Relaxed structures: MgYCu

The amount of Lu in MgYCu was varied, by putting it in place of one Y atom in cells of 54, 27 and 18 atoms. In each cell the atoms and the lattice relaxed.

Lu substituting for Y in MgYCu (P-62m), 5.56% Lu, relaxed in r2SCAN:
54
Lattice="3.7356 6.4728 -7.9032 3.7377 -6.4739 -7.9031 -7.4735 0.0013 -7.9032" pbc="T T T"
Mg -0.909 1.575 -21.757
Mg -0.903 -1.563 -21.729
Mg 1.805 0 -21.729
Cu -0.006 0.011 -19.762
Mg -0.909 -1.561 -17.784
Mg 1.806 0.007 -17.784
Mg -0.903 1.564 -17.78
Y -2.195 -3.789 -15.807
Y 1.549 -2.682 -15.81
Y -3.11 -0.007 -15.804
Cu -0.002 0.003 -15.807
Y 4.379 0.006 -15.807
Y 1.561 2.69 -15.804
Y -2.184 3.783 -15.804
Cu -3.728 6.457 -15.806
Cu -3.762 -2.164 -13.858
Cu 3.755 2.176 -13.858
Cu 0 -4.314 -13.836
Cu 3.736 -2.157 -13.836
Mg -0.905 -1.564 -13.833
Mg 1.807 0.001 -13.833
Mg -0.902 1.562 -13.828
Cu -3.739 2.156 -13.827
Cu 0.003 4.316 -13.827
Y -2.187 -3.784 -11.857
Y 1.553 -2.69 -11.851
Y -3.096 -0.004 -11.853
Cu 0.002 -0.004 -11.856
Y 4.371 0.002 -11.857
Y 1.551 2.679 -11.853
Y -2.188 3.79 -11.85
Mg 2.828 -4.898 -9.853
Cu -3.734 -2.159 -9.877
Mg -0.89 -1.57 -9.875
Mg -5.67 0 -9.883
Mg 1.805 -0.014 -9.875
Mg -0.9 1.558 -9.873
Cu -3.74 2.158 -9.879
Cu 3.737 2.155 -9.877
Cu 0 4.318 -9.879
Mg 2.835 4.91 -9.883
Cu 0.019 -4.295 -9.85
Cu 3.71 -2.164 -9.85
Lu 1.543 -2.673 -7.902
Y -3.102 -0.002 -7.904
Cu 0.015 -0.026 -7.905
Y 1.553 2.686 -7.904
Mg -0.892 -1.566 -5.929
Mg 1.803 -0.011 -5.929
Mg -0.901 1.561 -5.941
Y 1.552 -2.688 -3.96
Y -3.096 0.006 -3.95
Y 1.543 2.684 -3.95
Cu -0.008 0.014 -3.95

Lu substituting for Y in MgYCu (P-62m), 5.56% Lu, relaxed in PBEsol:
54
Lattice="3.6892 6.3949 -7.8489 3.6931 -6.3966 -7.8485 -7.3827 0.0025 -7.8489" pbc="T T T"
Mg -0.898 -1.555 -21.58
Mg 1.796 0.001 -21.58
Mg -0.904 1.566 -21.602
Cu -0.005 0.009 -19.625
Mg -0.904 -1.553 -17.66
Mg 1.797 0.006 -17.66
Mg -0.899 1.558 -17.659
Y -2.169 -3.746 -15.698
Y 1.529 -2.648 -15.701
Y -3.069 -0.005 -15.696
Cu -0.002 0.004 -15.7
Y 4.329 0.006 -15.698
Y 1.538 2.655 -15.696
Y -2.16 3.742 -15.695
Cu -3.686 6.383 -15.698
Cu -3.713 -2.136 -13.76
Cu 3.706 2.148 -13.76
Cu 0.001 -4.262 -13.739
Cu 3.691 -2.132 -13.739
Mg -0.901 -1.556 -13.738
Mg 1.798 0.002 -13.738
Mg -0.898 1.556 -13.733
Cu -3.694 2.131 -13.731
Cu 0.001 4.265 -13.731
Y -2.162 -3.741 -11.775
Y 1.532 -2.654 -11.771
Y -3.056 -0.003 -11.771
Cu 0.002 -0.003 -11.775
Y 4.321 0.001 -11.775
Y 1.531 2.645 -11.771
Y -2.163 3.747 -11.767
Mg 2.789 -4.831 -9.79
Cu 0.018 -4.245 -9.784
Cu -3.689 -2.132 -9.809
Cu 3.668 -2.138 -9.784
Mg -0.888 -1.561 -9.808
Mg -5.588 0.001 -9.814
Mg 1.796 -0.011 -9.808
Mg -0.896 1.551 -9.806
Cu -3.695 2.133 -9.81
Cu 3.691 2.129 -9.809
Cu 0 4.266 -9.81
Mg 2.793 4.84 -9.814
Cu 0.014 -0.024 -7.851
Lu 1.524 -2.64 -7.848
Y -3.061 -0.001 -7.849
Y 1.531 2.65 -7.849
Mg -0.889 -1.558 -5.888
Mg 1.794 -0.009 -5.888
Mg -0.897 1.554 -5.898
Y 1.532 -2.653 -3.931
Y -3.056 0.005 -3.923
Cu -0.006 0.01 -3.924
Y 1.523 2.649 -3.923

Lu substituting for Y in MgYCu (P-62m), 5.56% Lu, relaxed in HSE06:
54
Lattice="3.7711 6.5319 -7.9295 3.7716 -6.5327 -7.9299 -7.5423 0.0001 -7.9295" pbc="T T T"
Mg -0.912 -1.579 -21.803
Mg 1.824 0 -21.803
Mg -0.917 1.587 -21.827
Cu -0.006 0.01 -19.827
Mg -0.917 -1.578 -17.843
Mg 1.825 0.005 -17.843
Mg -0.912 1.579 -17.839
Y -2.213 -3.822 -15.861
Y 1.564 -2.709 -15.864
Y -3.139 -0.007 -15.857
Cu 0 0.001 -15.859
Y 4.416 0.005 -15.861
Y 1.576 2.715 -15.857
Y -2.202 3.814 -15.856
Cu -3.761 6.514 -15.859
Cu 0 -4.354 -13.882
Cu -3.792 -2.183 -13.898
Cu 3.771 -2.177 -13.882
Mg -0.913 -1.581 -13.878
Mg 1.826 0.001 -13.878
Mg -0.911 1.577 -13.874
Cu -3.772 2.174 -13.873
Cu 3.787 2.192 -13.898
Cu 0.003 4.354 -13.873
Y -2.207 -3.818 -11.897
Y 1.569 -2.717 -11.891
Y -3.126 -0.003 -11.892
Cu 0.002 -0.003 -11.895
Y 4.41 0.002 -11.897
Y 1.566 2.706 -11.892
Y -2.206 3.821 -11.89
Mg 2.854 -4.944 -9.889
Cu 0.016 -4.338 -9.888
Cu -3.769 -2.18 -9.91
Cu 3.749 -2.183 -9.888
Mg -0.903 -1.585 -9.91
Mg -5.72 -0.001 -9.916
Mg 1.824 -0.011 -9.91
Mg -0.909 1.575 -9.906
Cu -3.773 2.178 -9.912
Cu 3.773 2.174 -9.91
Cu 0.001 4.357 -9.912
Mg 2.861 4.953 -9.916
Lu 1.559 -2.7 -7.928
Y -3.134 -0.003 -7.931
Cu 0.013 -0.023 -7.932
Y 1.569 2.712 -7.931
Mg -0.911 1.577 -5.961
Mg -0.905 -1.582 -5.947
Mg 1.822 -0.007 -5.947
Y 1.567 -2.715 -3.972
Y -3.128 0.005 -3.964
Cu -0.008 0.014 -3.963
Y 1.56 2.711 -3.964

Lu substituting for Y in MgYCu (P-62m), 11.1% Lu, relaxed in r2SCAN:
27
Lattice="-3.7192 6.4418 3.9835 -3.7087 -6.435 3.9823 7.4272 -0.0056 3.9823" pbc="T T T"
Mg -0.898 -1.555 1.997
Mg 1.796 0 1.997
Mg -0.905 1.567 1.965
Y -2.178 -3.775 3.98
Y 1.541 -2.668 3.994
Y -3.086 0.001 3.979
Cu -0.008 0.013 3.981
Y 4.358 -0.001 3.98
Y 1.542 2.673 3.979
Y -2.173 3.764 3.977
Cu -3.707 6.421 3.984
Cu -3.736 -2.149 5.943
Cu 3.729 2.161 5.943
Cu 0.02 -4.272 6.004
Cu 3.69 -2.153 6.004
Mg -0.894 -1.556 5.977
Mg 1.794 -0.004 5.977
Mg -0.898 1.556 5.984
Cu -3.716 2.149 5.98
Cu -0.003 4.292 5.98
Lu 1.533 -2.656 7.957
Y -3.083 0.004 7.968
Cu 0.009 -0.016 7.969
Y 1.538 2.672 7.968
Mg -0.886 -1.56 9.947
Mg 1.794 -0.012 9.947
Mg -0.902 1.563 9.973

Lu substituting for Y in MgYCu (P-62m), 11.1% Lu, relaxed in PBEsol:
27
Lattice="-3.6721 6.3603 3.9648 -3.6618 -6.3535 3.9634 7.3332 -0.0056 3.9634" pbc="T T T"
Mg -0.893 -1.546 1.989
Mg 1.785 0 1.989
Mg -0.898 1.556 1.961
Y -2.152 -3.73 3.961
Y 1.52 -2.633 3.974
Y -3.045 0.003 3.961
Cu -0.007 0.013 3.963
Y 4.306 -0.001 3.961
Y 1.52 2.638 3.961
Y -2.148 3.72 3.962
Cu -3.662 6.342 3.966
Cu -3.687 -2.12 5.917
Mg -0.891 -1.546 5.946
Mg 1.784 -0.002 5.946
Cu 3.68 2.133 5.917
Cu 0.017 -4.221 5.972
Cu 3.647 -2.125 5.972
Mg -0.893 1.546 5.955
Cu -3.669 2.122 5.952
Cu -0.003 4.239 5.952
Lu 1.514 -2.622 7.917
Y -3.041 0.003 7.93
Cu 0.01 -0.017 7.929
Y 1.518 2.635 7.93
Mg -0.882 -1.549 9.902
Mg 1.783 -0.011 9.902
Mg -0.895 1.55 9.922

Lu substituting for Y in MgYCu (P-62m), 11.1% Lu, relaxed in HSE06:
27
Lattice="-3.7565 6.5064 3.9946 -3.7453 -6.4993 3.9937 7.5012 -0.0062 3.9937" pbc="T T T"
Mg -0.91 -1.575 2.001
Mg 1.819 0 2.001
Mg -0.914 1.583 1.978
Y -2.2 -3.812 3.99
Y 1.556 -2.695 4.005
Y -3.118 -0.001 3.992
Cu -0.006 0.01 3.993
Y 4.401 -0.001 3.99
Y 1.56 2.7 3.992
Y -2.195 3.801 3.987
Cu -3.747 6.49 3.996
Cu 0.016 -4.319 6.012
Cu -3.766 -2.17 5.969
Cu 3.733 -2.173 6.012
Mg -0.909 -1.574 5.992
Mg 1.817 0 5.992
Mg -0.91 1.577 6
Cu -3.753 2.17 5.996
Cu 3.762 2.176 5.969
Cu -0.003 4.335 5.996
Lu 1.552 -2.687 7.981
Y -3.113 0.004 7.99
Cu 0.008 -0.014 7.991
Y 1.553 2.698 7.99
Mg -0.9 -1.578 9.98
Mg 1.816 -0.009 9.98
Mg -0.913 1.581 9.994

Lu substituting for Y in MgYCu (P-62m), 16.7% Lu, relaxed in r2SCAN:
{"group": "Amm2", "cell": {"a": 7.911, "b": 12.89, "c": 7.444}, "sites": [["Cu", "2a", 0, 0, 0.0062], ["Cu", "2b", 0.5, 0, 0.9971], ["Cu", "8f", 0.2462, 0.1649, 0.499], ["Lu", "2a", 0, 0, 0.413], ["Mg", "4c", 0.2458, 0, 0.7572], ["Mg", "8f", 0.25, 0.1206, 0.1218], ["Y", "2b", 0.5, 0, 0.4158], ["Y", "4d", 0, 0.2077, 0.7924], ["Y", "4e", 0.5, 0.2067, 0.7927]]}

Lu substituting for Y in MgYCu (P-62m), 16.7% Lu, relaxed in PBEsol:
{"group": "Amm2", "cell": {"a": 7.84, "b": 12.753, "c": 7.369}, "sites": [["Cu", "2a", 0, 0, 0.0057], ["Cu", "2b", 0.5, 0, 0.9975], ["Cu", "8f", 0.2466, 0.1651, 0.4991], ["Lu", "2a", 0, 0, 0.4126], ["Mg", "4c", 0.2463, 0, 0.7556], ["Mg", "8f", 0.2502, 0.1216, 0.1225], ["Y", "2b", 0.5, 0, 0.4152], ["Y", "4d", 0, 0.2075, 0.7928], ["Y", "4e", 0.5, 0.2065, 0.7929]]}

Lu substituting for Y in MgYCu (P-62m), 16.7% Lu, relaxed in HSE06:
{"group": "Amm2", "cell": {"a": 7.96, "b": 12.997, "c": 7.509}, "sites": [["Cu", "2a", 0, 0, 0.0043], ["Cu", "2b", 0.5, 0, 0.9984], ["Cu", "8f", 0.2473, 0.1653, 0.4992], ["Lu", "2a", 0, 0, 0.4137], ["Mg", "4c", 0.2474, 0, 0.7572], ["Mg", "8f", 0.2499, 0.121, 0.1217], ["Y", "2b", 0.5, 0, 0.4155], ["Y", "4d", 0, 0.2074, 0.7923], ["Y", "4e", 0.5, 0.2068, 0.7928]]}
